Ho2Co12P7 (P-6)

The starting structure is Materials Project mp-3706.

Method
VASP relaxed the atoms and the lattice in PBE, with PBE PAW potentials (P, Co, Ho_3), a 520 eV cutoff, Gaussian smearing of 0.1 eV and 4×4×8 k-points along the computed cell's own vectors. The spins are collinear and spin–orbit coupling is left out, so no moment has an orbital part. An atom's moment is the part within a sphere round it, so the atoms' moments needn't add up to the cell's. In a test, such moments on V to Ni lay typically 0.2 to 0.4 μB from measured ordered moments. In a test, a search of spin orders like the one below ended with antiparallel spins for three in four known antiferromagnets, and with parallel ones for seven in eight ferromagnets.

Computing times, on virtual CPUs of a shared Intel Xeon server
Method | k-points | Work | Runs | Total CPU time
PBE (VASP) | 4×4×8 | 1 cell of 21 atoms, relaxed | 4 | 8 h
A total includes any relaxation, mostly from another method's geometry, and further runs for band edges, spin states, other properties or references, whose cells and meshes can differ.

The 4f electrons of Ho are frozen in the core, as in Ho³⁺, so no computed moment includes theirs. By Hund's rules the free ion has 10 μB, from spin and orbit together, and a crystal's field can lower that. The PBE formation energy is against the pure elements, each relaxed by the same method, and has no fitted corrections. In a test on known compounds, such values lay typically 0.05 eV per atom from measured enthalpies, and over 0.18 in one case of ten. It doesn't show whether the crystal is stable against other compounds.

Structure
The crystal is hexagonal, P-6 (No. 174), with a = 8.994 Å, c = 3.576 Å. These and the sites are of the conventional cell, and the computed one has 21 atoms.

Element | Site | Position | Spin moment in PBE, without the 4f electrons of Ho (μB)
P | 1a | 0, 0, 0 | −0.02
P | 3k | 0.1116, 0.4029, 1/2 | 0.00
P | 3j | 0.4066, 0.2936, 0 | 0.00
Co | 3j | 0.1537, 0.2727, 0 | 0.33
Co | 3k | 0.0527, 0.6175, 1/2 | 0.24
Co | 3k | 0.2350, 0.1029, 1/2 | 0.77
Co | 3j | 0.4344, 0.0598, 0 | 0.38
Ho | 1f | 2/3, 1/3, 1/2 | 0.00
Ho | 1c | 1/3, 2/3, 0 | −0.01

Results
Property | Method and value
Net spin moment of the 21-atom cell, without the 4f electrons of Ho | PBE gives 4.96 μB
Formation energy | PBE gives −0.817 eV/atom
Volume | PBE gives 11.93 Å³ per atom

In PBE the state given has parallel spins, and no gap or one of under 0.1 eV. Its spins started with sizes of 2.5 μB on Co. The crystal was first relaxed from a start with parallel spins, and two other patterns of signs were then tried at that geometry. The first state is the one given. The nearest other had antiparallel spins that don't cancel, with a net moment of 2.26 μB for this cell, and lay 11 meV per atom of Co above it. An order that wasn't tried may lie lower. The relaxation kept the symmetry of the atoms and their starting spins. Any distortions of under 0.02 Å were then averaged out.